Monoclinic Rb4ZnHgCl8 from first principles

This crystal was built from Cs2HgI4 (P21) by replacing I by Cl, then replacing 50% of the Hg by Zn in an ordered pattern, then replacing Cs by Rb.

Method
Structure relaxed by r2SCAN in the program VASP. Also run on that structure: the hybrid HSE06@PBE (GPAW). Relaxed separately: PBEsol (VASP) and the machine-learned potential SevenNet-l3i5.

Computing times, on virtual CPUs of a shared AMD EPYC server
Method | k-points | One run
r2SCAN (VASP) | 4×3×3 | not given
r2SCAN (GPAW) | 4×3×3 | 36 min on 8 CPUs
PBEsol (VASP) | 4×3×3 | not given
r2SCAN+rVV10 (VASP) | 4×3×3 | not given
HSE06@PBE (GPAW) | 2×2×2 | 3.9 min on 4 CPUs
SevenNet-l3i5 | n/a | under 1 s on 1 CPU
One run is the wall time to compute the 14-atom cell from scratch, at fixed geometry with those k-points, plus any analysis of its bands, orbitals and charges, which differs between methods.

Spin-orbit coupling is left out of the properties listed below, though the crystal holds Hg.

Structure
Monoclinic, Pm (No. 6), with a = 7.139 Å, b = 7.227 Å, c = 9.291 Å, β = 109.7°
Cl 2c (0.021, 0.236, 0.773), 1a (0.414, 0, 0.146), 1b (0.609, 1/2, 0.425), 1b (0.566, 1/2, 0.873), 2c (0.004, 0.246, 0.232), 1a (0.384, 0, 0.546)
Rb 1a (0.707, 0, 0.924), 1b (0.202, 1/2, 0.542), 1b (0.277, 1/2, 0.077), 1a (0.800, 0, 0.455)
Zn 1a (0.215, 0, 0.290)
Hg 1b (0.776, 1/2, 0.709)

Rb has 8 Cl at 3.24 to 3.84 Å; Zn has 4 Cl at 2.25 to 2.28 Å; Hg has 4 Cl at 2.47 to 2.52 Å.

Properties
Property | Method and value
Band gap (eV) | r2SCAN gives 3.52, HSE06@PBE gives 4.44, PBEsol gives 3.08
Formation energy (eV/atom) | r2SCAN gives −1.763, PBEsol gives −1.561, SevenNet-l3i5 gives −1.575
Volume per atom (Å³) | r2SCAN gives 32.23, PBEsol gives 31.82, SevenNet-l3i5 gives 35.34
Harmonic-mean electron mass (m_e) | r2SCAN gives 0.903, PBEsol gives 0.761

In r2SCAN the gap is direct; the valence edge is mainly Cl p; the conduction edge is mainly Hg s and Cl p.

Stability
At 0 K, SevenNet-l3i5 finds a vibration that is very soft or unstable.